Relaxed structures: SnGe3Si2N8

In SnGe3Si2N8, one Si atom in 4 was replaced by B, Al or Bi. All runs used one cell of 28 atoms, in which the atoms and the lattice relaxed.

SnGe3Si2N8 (Imm2), relaxed in r2SCAN+D3(BJ) (GPAW):
{"group": "Imm2", "cell": {"a": 5.768, "b": 5.809, "c": 8.189}, "sites": [["Ge", "2a", 0, 0, 0.5026], ["Ge", "4d", 0, 0.2486, 0.1244], ["N", "4c", 0.2251, 0, 0.1034], ["N", "4c", 0.2352, 0.5, 0.1407], ["N", "4d", 0, 0.2139, 0.8846], ["N", "4d", 0, 0.2748, 0.3699], ["Si", "4c", 0.2468, 0, 0.8762], ["Sn", "2b", 0, 0.5, 0.7491]]}

B substituting for Si in SnGe3Si2N8 (Imm2), 1 in 4, spin-polarized, relaxed in PBEsol (Quantum ESPRESSO):
28
Lattice="0 -5.8334 -0.074 -5.8559 0 0 0 -0.1054 -8.1977" pbc="T T T"
Ge -2.928 -2.967 -8.203
Si 0 -4.516 -7.258
N -4.623 -0.113 -7.285
N -1.233 -0.113 -7.285
N -4.556 -3.022 -7.191
N -1.3 -3.022 -7.191
Si 0 -1.558 -7.209
Sn -2.928 -0.116 -6.197
N 0 -4.408 -5.304
N 0 -1.709 -5.275
N -2.928 -4.276 -5.214
Ge -4.369 -3.066 -5.14
Ge -1.487 -3.066 -5.14
N -2.928 -1.705 -4.974
Ge 0 -0.16 -4.14
Si -2.928 -1.374 -3.168
N -4.114 -3.01 -3.133
N -1.742 -3.01 -3.133
N -4.352 -0.235 -3.051
N -1.504 -0.235 -3.051
B -2.928 -3.691 -2.574
Sn 0 -2.906 -2.085
Ge -4.415 -5.84 -1.176
Ge -1.441 -5.84 -1.176
N -2.928 -4.367 -1.248
N -2.928 -1.327 -1.165
N 0 -4.545 -0.937
N 0 -1.332 -0.853

Al substituting for Si in SnGe3Si2N8 (Imm2), 1 in 4, spin-polarized, relaxed in PBEsol (Quantum ESPRESSO):
28
Lattice="0 -5.827 -0.0097 -5.8424 0 0 0 -0.0138 -8.254" pbc="T T T"
N -4.612 -0.015 -7.304
N -1.23 -0.015 -7.304
Si 0 -4.395 -7.235
N -4.544 -2.919 -7.189
N -1.298 -2.919 -7.189
Si 0 -1.455 -7.229
Sn -2.921 -5.826 -6.213
N 0 -4.312 -5.297
N 0 -1.551 -5.32
Ge -4.375 -2.923 -5.154
Ge -1.468 -2.923 -5.154
N -2.921 -4.201 -5.065
N -2.921 -1.597 -4.986
Ge 0 -0.045 -4.133
N -4.193 -2.859 -3.204
N -1.65 -2.859 -3.204
Al -2.921 -4.379 -3.106
Si -2.921 -1.476 -3.108
N -4.271 -0.064 -3.041
N -1.571 -0.064 -3.041
Sn 0 -2.889 -2.065
N -2.921 -1.384 -1.16
N -2.921 -4.474 -1.082
Ge -4.388 -5.826 -1.042
Ge -1.454 -5.826 -1.042
N 0 -4.508 -0.855
N 0 -1.309 -0.826
Ge -2.921 -2.923 -0.008

Bi substituting for Si in SnGe3Si2N8 (Imm2), 1 in 4, relaxed in PBEsol (Quantum ESPRESSO):
28
Lattice="0 -5.9723 0.0298 -5.9344 0 0 0 0.0426 -8.366" pbc="T T T"
Ge -2.967 -2.955 -8.282
N -4.707 0.018 -7.383
N -1.227 0.018 -7.383
Si 0 -4.468 -7.292
N -4.641 -2.916 -7.277
N -1.294 -2.916 -7.277
Si 0 -1.439 -7.314
Sn -2.967 -5.926 -6.307
N 0 -1.548 -5.428
N 0 -4.355 -5.343
N -2.967 -4.16 -5.333
Ge -4.461 -2.893 -5.283
Ge -1.474 -2.893 -5.283
N -2.967 -1.569 -5.064
Ge 0 -0.061 -4.236
N -4.349 -2.755 -3.282
N -1.585 -2.755 -3.282
Si -2.967 -1.486 -3.161
Bi -2.967 -4.472 -3.111
N -4.43 -0.206 -3.051
N -1.504 -0.206 -3.051
Sn 0 -2.943 -2.02
N -2.967 -1.415 -1.159
Ge -4.476 -0.056 -0.966
Ge -1.458 -0.056 -0.966
N -2.967 -4.662 -0.81
N 0 -4.651 -0.842
N 0 -1.35 -0.793

Bi substituting for Si in SnGe3Si2N8 (Imm2), 1 in 4, relaxed in r2SCAN+D3(BJ) (GPAW):
28
Lattice="0 -5.9464 0.0289 -5.9072 0 0 0 0.0413 -8.3273" pbc="T T T"
Ge -2.954 -2.943 -8.245
Si 0 -4.453 -7.262
Si 0 -1.43 -7.282
N -4.677 0.019 -7.348
N -1.23 0.019 -7.348
N -4.613 -2.905 -7.241
N -1.294 -2.905 -7.241
Sn -2.954 -5.9 -6.281
N 0 -1.543 -5.398
N 0 -4.336 -5.312
N -2.954 -4.154 -5.303
Ge -4.439 -2.882 -5.258
Ge -1.468 -2.882 -5.258
N -2.954 -1.558 -5.049
Ge 0 -0.059 -4.211
N -4.332 -2.754 -3.264
N -1.576 -2.754 -3.264
Si -2.954 -1.484 -3.15
Bi -2.954 -4.451 -3.101
N -4.409 -0.198 -3.034
N -1.498 -0.198 -3.034
Sn 0 -2.928 -2.014
N -2.954 -1.411 -1.144
Ge -4.456 -0.054 -0.964
Ge -1.451 -0.054 -0.964
N -2.954 -4.641 -0.814
N 0 -4.625 -0.849
N 0 -1.348 -0.797
